Relaxed structures: HfS2

One point defect at a time was put into a sheet of HfS2: S vacancy; Hf vacancy. The perfect cell has 36 atoms. Its lattice was held, and the atoms relaxed.

A neutral S vacancy in a sheet of HfS2, 36-atom cell, spin-polarized, relaxed in PBEsol (GPAW):
35
Lattice="10.7895 6.2293 0 -10.7895 6.2293 0 0 0 15.9087" pbc="T T F"
S -3.596 8.306 6.387
S 3.596 8.306 6.387
S -3.54 2.143 6.528
S 3.54 2.143 6.528
S -1.828 5.108 6.528
S 1.828 5.108 6.528
S -5.449 5.222 6.451
S 5.449 5.222 6.451
S 0 8.244 6.451
S -1.712 11.436 6.528
S 1.712 11.436 6.528
Hf -7.227 6.249 7.929
Hf 0 6.19 7.929
Hf 7.227 6.249 7.929
Hf -3.663 6.291 7.897
Hf 3.663 6.291 7.897
Hf -1.819 9.255 7.897
Hf 1.819 9.255 7.897
Hf -5.308 9.371 7.897
Hf 5.308 9.371 7.897
Hf -2.065 3.269 8.178
Hf 2.065 3.269 8.178
Hf 0 12.15 8.178
S -1.727 1.079 9.356
S 1.727 1.079 9.356
S 0 4.071 9.356
S -1.808 7.249 9.379
S 1.808 7.249 9.379
S -5.406 7.286 9.379
S 5.406 7.286 9.379
S -3.575 10.383 9.379
S 3.575 10.383 9.379
S -3.756 4.245 9.507
S 3.756 4.245 9.507
S 0 10.198 9.507

A neutral Hf vacancy in a sheet of HfS2, 36-atom cell, spin-polarized, relaxed in PBEsol (GPAW):
35
Lattice="10.7895 6.2293 0 -10.7895 6.2293 0 0 0 15.9087" pbc="T T F"
S -3.611 2.085 6.492
S 3.611 2.085 6.492
S -5.388 5.187 6.495
S -1.798 5.199 6.495
S 1.798 5.199 6.495
S 5.388 5.187 6.495
S -3.604 8.302 6.495
S 0 8.289 6.492
S 3.604 8.302 6.495
S 0 2.037 6.611
S -9.025 5.211 6.611
S 9.025 5.211 6.611
Hf -5.395 3.115 7.954
Hf -1.787 3.095 7.954
Hf 1.787 3.095 7.954
Hf 5.395 3.115 7.954
Hf -7.215 6.229 7.954
Hf -3.597 6.229 7.954
Hf 0 6.229 7.954
Hf 3.597 6.229 7.954
Hf 7.215 6.229 7.954
Hf -1.787 9.363 7.954
Hf 1.787 9.363 7.954
S -1.764 1.019 9.298
S 1.764 1.019 9.298
S 0 10.421 9.298
S -7.178 4.144 9.416
S 7.178 4.144 9.416
S -3.604 4.157 9.414
S 0 4.17 9.416
S 3.604 4.157 9.414
S -5.388 7.272 9.414
S -1.798 7.26 9.414
S 1.798 7.26 9.414
S 5.388 7.272 9.414
